Relaxed structures: Sr2HfTiO6

A uniaxial stress strained Sr2HfTiO6 along [100]. Positive strain is tensile. The atoms and the rest of the lattice relaxed, so that the only stress is the imposed one.

Sr2HfTiO6 (Pmm2), +0.75% uniaxial strain along [100], relaxed in PBEsol (VASP):
{"group": "Pmm2", "cell": {"a": 4.041, "b": 7.92, "c": 4.05}, "sites": [["Hf", "1a", 0, 0, 0.9275], ["O", "1a", 0, 0, 0.4344], ["O", "1b", 0, 0.5, 0.4424], ["O", "1c", 0.5, 0, 0.9482], ["O", "1d", 0.5, 0.5, 0.9314], ["O", "2g", 0, 0.26, 0.9511], ["Sr", "2h", 0.5, 0.2611, 0.3988], ["Ti", "1b", 0, 0.5, 0.8962]]}

Sr2HfTiO6 (Pmm2), +1.5% uniaxial strain along [100], relaxed in PBEsol (VASP):
{"group": "Pmm2", "cell": {"a": 4.071, "b": 7.908, "c": 4.043}, "sites": [["Hf", "1a", 0, 0, 0.9281], ["O", "1a", 0, 0, 0.4342], ["O", "1b", 0, 0.5, 0.4425], ["O", "1c", 0.5, 0, 0.9446], ["O", "1d", 0.5, 0.5, 0.9302], ["O", "2g", 0, 0.2601, 0.9525], ["Sr", "2h", 0.5, 0.2612, 0.3994], ["Ti", "1b", 0, 0.5, 0.8966]]}

Sr2HfTiO6 (Pmm2), +2.25% uniaxial strain along [100], relaxed in PBEsol (VASP):
{"group": "Pmm2", "cell": {"a": 4.101, "b": 7.896, "c": 4.037}, "sites": [["Hf", "1a", 0, 0, 0.9286], ["O", "1a", 0, 0, 0.4343], ["O", "1b", 0, 0.5, 0.4425], ["O", "1c", 0.5, 0, 0.9425], ["O", "1d", 0.5, 0.5, 0.9291], ["O", "2g", 0, 0.2602, 0.9536], ["Sr", "2h", 0.5, 0.2613, 0.3995], ["Ti", "1b", 0, 0.5, 0.8968]]}

Sr2HfTiO6 (Pmm2), +2.25% uniaxial strain along [100], other dimensions held, relaxed in PBEsol (VASP):
{"group": "Pmm2", "cell": {"a": 4.101, "b": 7.932, "c": 4.058}, "sites": [["Hf", "1a", 0, 0, 0.9283], ["O", "1a", 0, 0, 0.4349], ["O", "1b", 0, 0.5, 0.4447], ["O", "1c", 0.5, 0, 0.9454], ["O", "1d", 0.5, 0.5, 0.9311], ["O", "2g", 0, 0.2602, 0.954], ["Sr", "2h", 0.5, 0.2613, 0.3961], ["Ti", "1b", 0, 0.5, 0.8956]]}
